Relaxed structures: KMnF3

In KMnF3, one Mn atom in 8 was replaced by Al, Fe or Cu. All runs used one cell of 40 atoms, in which the atoms and the lattice relaxed.

KMnF3 (Pm-3m), spin-polarized, relaxed in PBEsol (GPAW):
{"group": "Pm-3m", "cell": {"a": 4.182}, "sites": [["F", "3c", 0, 0.5, 0.5], ["K", "1a", 0, 0, 0], ["Mn", "1b", 0.5, 0.5, 0.5]]}

Al substituting for Mn in KMnF3 (Pm-3m), 1 in 8, spin-polarized, relaxed in PBEsol (GPAW):
{"group": "Pm-3m", "cell": {"a": 8.342}, "sites": [["Al", "1b", 0.5, 0.5, 0.5], ["F", "6e", 0, 0, 0.2504], ["F", "6f", 0.2788, 0.5, 0.5], ["F", "12h", 0, 0.2519, 0.5], ["K", "8g", 0.2483, 0.2483, 0.2483], ["Mn", "1a", 0, 0, 0], ["Mn", "3c", 0, 0.5, 0.5], ["Mn", "3d", 0, 0, 0.5]]}

Fe substituting for Mn in KMnF3 (Pm-3m), 1 in 8, spin-polarized, relaxed in PBEsol (GPAW):
{"group": "Pm-3m", "cell": {"a": 8.344}, "sites": [["F", "6e", 0, 0, 0.2504], ["F", "6f", 0.2525, 0.5, 0.5], ["F", "12h", 0, 0.2506, 0.5], ["Fe", "1b", 0.5, 0.5, 0.5], ["K", "8g", 0.2515, 0.2515, 0.2515], ["Mn", "1a", 0, 0, 0], ["Mn", "3c", 0, 0.5, 0.5], ["Mn", "3d", 0, 0, 0.5]]}

Cu substituting for Mn in KMnF3 (Pm-3m), 1 in 8, spin-polarized, relaxed in PBEsol (GPAW):
{"group": "Pm-3m", "cell": {"a": 8.318}, "sites": [["Cu", "1b", 0.5, 0.5, 0.5], ["F", "6e", 0, 0, 0.2509], ["F", "6f", 0.2455, 0.5, 0.5], ["F", "12h", 0, 0.2513, 0.5], ["K", "8g", 0.2541, 0.2541, 0.2541], ["Mn", "1a", 0, 0, 0], ["Mn", "3c", 0, 0.5, 0.5], ["Mn", "3d", 0, 0, 0.5]]}

Cu substituting for Mn in KMnF3 (Pm-3m), 1 in 8, spin-polarized, relaxed in r2SCAN (VASP):
{"group": "Pm-3m", "cell": {"a": 8.301}, "sites": [["Cu", "1b", 0.5, 0.5, 0.5], ["F", "6e", 0, 0, 0.2507], ["F", "6f", 0.2487, 0.5, 0.5], ["F", "12h", 0, 0.2513, 0.5], ["K", "8g", 0.2533, 0.2533, 0.2533], ["Mn", "1a", 0, 0, 0], ["Mn", "3c", 0, 0.5, 0.5], ["Mn", "3d", 0, 0, 0.5]]}
